Tetragonal Cd2HgZnSe4 from first principles

Cd2HgZnSe4 was modelled from Hg3ZnTe4 (I-42m) by replacing Te by Se, then replacing 66.7% of the Hg by Cd in an ordered pattern.

The geometry is from r2SCAN (our DFT code, 500 eV cutoff) under symmetry constraints. Values from the hybrid HSE06 (VASP), PBEsol (our DFT code) and the machine-learned potential MACE-MPA-0 follow a separate relaxation.

Computing times, on virtual CPUs of a shared AMD EPYC server
Method | k-points | One run
r2SCAN (our DFT code) | 6×6×6 | 2 min on 1 CPU
PBEsol (our DFT code) | 6×6×6 | 65 s on 1 CPU
sX-LDA (VASP) | 3×3×3 | not given
HSE06 (VASP) | 3×3×3 | not given
MACE-MPA-0 | n/a | under 1 s on 1 CPU
One run is the wall time to compute the 8-atom cell from scratch, at fixed geometry with those k-points, plus any analysis of its bands, orbitals and charges, which differs between methods. Semilocal runs correct the energies, forces and stresses of sX-LDA (VASP) and HSE06 (VASP) for a coarse k-mesh, and a single run's time leaves them out.

Spin-orbit coupling is left out of the properties listed below, though the crystal holds Hg. The HSE06 k-mesh is coarse, which can put its gap about 0.1 eV off.

The crystal is tetragonal (I-4). Its primitive cell in extended XYZ format, in Å:
8
Lattice="-3.0139 3.0139 6.0172 3.0139 -3.0139 6.0172 3.0139 3.0139 -6.0172" pbc="T T T"
Zn 0 0 6.017
Se 1.434 -1.413 4.596
Se 1.601 1.58 1.421
Se 1.58 4.426 -1.421
Se 1.413 1.433 7.438
Cd 0 0 0
Cd 3.014 0 3.009
Hg 0 3.014 3.009

Zn has 4 Se at 2.46 Å; Cd has 4 Se at 2.65 to 2.66 Å; Hg has 4 Se at 2.67 Å.

Property | r2SCAN | HSE06 | PBEsol | MACE-MPA-0
Band gap (eV) | 0.72 | 1.20 | 0.21 | n/a
Volume per atom (Å³) | 27.33 | 27.56 | 26.71 | 28.63
Bulk modulus (GPa) | n/a | n/a | 55 | 43
Harmonic-mean electron mass (m_e) | 0.069 | 0.090 | n/a | n/a
Harmonic-mean hole mass (m_e) | 0.18 | 0.23 | n/a | n/a
Shear modulus (GPa) | n/a | n/a | 18 | 15
Debye temperature from elasticity (K) | n/a | n/a | 188 | 175

In r2SCAN the gap is direct; the valence edge is mainly Se p; the conduction edge is mainly Cd s, Se s and Hg s.

At 0 K, r2SCAN finds no imaginary vibration at the zone centre.